Relaxed structures: Ta2GaC

Hydrostatic pressure was applied to Ta2GaC. The atoms and the lattice relaxed at each pressure.

Ta2GaC (P63/mmc), relaxed in SG4 (VASP):
{"group": "P6_3/mmc", "cell": {"a": 3.092, "c": 13.528}, "sites": [["C", "2a", 0, 0, 0], ["Ga", "2c", "1/3", "2/3", 0.25], ["Ta", "4f", "1/3", "2/3", 0.5906]]}

Ta2GaC (P63/mmc), at 4 GPa, relaxed in r2SCAN (VASP):
{"group": "P6_3/mmc", "cell": {"a": 3.087, "c": 13.512}, "sites": [["C", "2a", 0, 0, 0], ["Ga", "2c", "1/3", "2/3", 0.25], ["Ta", "4f", "1/3", "2/3", 0.5916]]}

Ta2GaC (P63/mmc), at 4 GPa, relaxed in PBEsol (VASP):
{"group": "P6_3/mmc", "cell": {"a": 3.076, "c": 13.424}, "sites": [["C", "2a", 0, 0, 0], ["Ga", "2c", "1/3", "2/3", 0.25], ["Ta", "4f", "1/3", "2/3", 0.5913]]}

Ta2GaC (P63/mmc), at 4 GPa, relaxed in SG4 (VASP):
{"group": "P6_3/mmc", "cell": {"a": 3.073, "c": 13.457}, "sites": [["C", "2a", 0, 0, 0], ["Ga", "2c", "1/3", "2/3", 0.25], ["Ta", "4f", "1/3", "2/3", 0.5912]]}

Ta2GaC (P63/mmc), at 8 GPa, relaxed in r2SCAN (VASP):
{"group": "P6_3/mmc", "cell": {"a": 3.069, "c": 13.448}, "sites": [["C", "2a", 0, 0, 0], ["Ga", "2c", "1/3", "2/3", 0.25], ["Ta", "4f", "1/3", "2/3", 0.5921]]}

Ta2GaC (P63/mmc), at 8 GPa, relaxed in PBEsol (VASP):
{"group": "P6_3/mmc", "cell": {"a": 3.057, "c": 13.362}, "sites": [["C", "2a", 0, 0, 0], ["Ga", "2c", "1/3", "2/3", 0.25], ["Ta", "4f", "1/3", "2/3", 0.5918]]}

Ta2GaC (P63/mmc), at 8 GPa, relaxed in SG4 (VASP):
{"group": "P6_3/mmc", "cell": {"a": 3.054, "c": 13.394}, "sites": [["C", "2a", 0, 0, 0], ["Ga", "2c", "1/3", "2/3", 0.25], ["Ta", "4f", "1/3", "2/3", 0.5917]]}

Ta2GaC (P63/mmc), at 16 GPa, relaxed in r2SCAN (VASP):
{"group": "P6_3/mmc", "cell": {"a": 3.036, "c": 13.326}, "sites": [["C", "2a", 0, 0, 0], ["Ga", "2c", "1/3", "2/3", 0.25], ["Ta", "4f", "1/3", "2/3", 0.5929]]}

Ta2GaC (P63/mmc), at 16 GPa, relaxed in PBEsol (VASP):
{"group": "P6_3/mmc", "cell": {"a": 3.024, "c": 13.252}, "sites": [["C", "2a", 0, 0, 0], ["Ga", "2c", "1/3", "2/3", 0.25], ["Ta", "4f", "1/3", "2/3", 0.5927]]}

Ta2GaC (P63/mmc), at 16 GPa, relaxed in SG4 (VASP):
{"group": "P6_3/mmc", "cell": {"a": 3.022, "c": 13.279}, "sites": [["C", "2a", 0, 0, 0], ["Ga", "2c", "1/3", "2/3", 0.25], ["Ta", "4f", "1/3", "2/3", 0.5926]]}
